CaGeTe2 (R-3m)

The starting structure is a calculated one from the Alexandria database (agm005669991).

VASP relaxed the cell in r2SCAN, with PBE PAW potentials (Ca_sv, Ge_d, Te), a 520 eV cutoff, Gaussian smearing of 0.02 eV. That geometry also served for the hybrid HSE06 (VASP).

Computing times, on virtual CPUs of a shared Intel Xeon server
Method | k-points | One run
r2SCAN (VASP) | 7×7×7 | not given
rSCAN (GPAW) | 7×7×7 | 5.9 min on 2 CPUs
TASK (GPAW) | 7×7×7 | 2.7 min on 2 CPUs
SCAN0 (VASP) | 4×4×4 | not given
HSE06 (VASP) | 4×4×4 | not given
One run is the wall time to compute the 4-atom cell from scratch, at fixed geometry with those k-points, plus any analysis of its bands, orbitals and charges, which differs between methods. Semilocal runs correct the energies, forces and stresses of HSE06 (VASP) for a coarse k-mesh, and a single run's time leaves them out.

Spin-orbit coupling is left out of the gap, though the crystal holds Te. A mobility here is the drift mobility that phonons alone allow, with no impurities, defects or alloy disorder; a Hall mobility can be 0.6 to 2 times that. It is from the Boltzmann equation at the r2SCAN geometry, with bands fitted to a separate HSE06 run and spin–orbit coupling added. The phonons and couplings are PBEsol's, as the program for them takes no meta-GGA. The phonons are adjusted to match the speeds of sound and zone-centre vibrations of r2SCAN (VASP), and PBEsol's permittivity is lowered by a rule tuned to measured ones. In tests with r2SCAN the mobility was 0.7 to 1.2 times the highest measured one for the purest crystals (Si, Ge, GaAs and InP). Across 33 crystals this ratio was typically 1.3, as it was with PBEsol, and between 0.8 and 5 in four cases out of five. A change of under about 10% can be numerical. The HSE06 k-mesh is coarse, which can put its gap about 0.05 eV off.

The crystal is trigonal (R-3m). Its primitive cell in extended XYZ format, in Å:
4
Lattice="2.1869 3.7878 0 -2.1869 3.7878 0 0 -2.5252 7.2399" pbc="T T T"
Ca 0 0 0
Ge 0 2.525 3.62
Te 0 0 5.309
Te 0 5.05 1.931

Property | r2SCAN | HSE06
Band gap (eV) | 1.79 | 2.09
Formation energy (eV/atom) | −0.888 | n/a
Volume per atom (Å³) | 29.99 | n/a
Electron mobility at 300 K (mean over directions), in cm²/(V s) | 96.6 | n/a

In r2SCAN the gap is direct; the valence edge is mainly Te p and Ge s. SCAN0 typically makes a semiconductor's gap 0.7 eV too wide. The hybrid SCAN0 in the program VASP disagrees on the band gap, giving 2.83 eV. LDA in the program GPAW disagrees on the volume per atom, giving 27.79 Å³.

At 0 K, r2SCAN finds no imaginary vibration at the zone centre.